Relaxed structures: WReSe4

Sheets with different numbers of (100) layers were taken from layered WReSe4, stacked as in the bulk. Indices refer to the conventional cell of the ordered crystal (Cm). Each sheet stands free in vacuum, and its atoms and in-plane lattice relaxed.

A sheet of WReSe4 (Cm), 1 layer, unstable to distortion according to a learned potential, relaxed in PBE+D3(BJ) (VASP):
6
Lattice="5.7217 0 0 0 3.2112 0 0 0 16.5566" pbc="T T F"
Se 3.805 0 6.459
Se 0.974 1.606 6.695
Re 5.523 0 8.277
W 3.036 1.606 8.277
Se 0.974 1.606 9.859
Se 3.805 0 10.095

A sheet of WReSe4 (Cm), 2 layers, relaxed in PBE+D3(BJ) (VASP):
12
Lattice="5.7143 0 0 0 3.2241 0 0 0 22.9789" pbc="T T F"
Se 3.808 0 6.448
Se 0.975 1.612 6.663
Re 5.542 0 8.247
W 3.023 1.612 8.25
Se 0.973 1.612 9.845
Se 3.812 0 10.046
Se 2.775 1.612 12.932
Se 5.669 0 13.133
W 1.999 0 14.73
Re 4.516 1.612 14.722
Se 5.663 0 16.312
Se 2.786 1.612 16.53
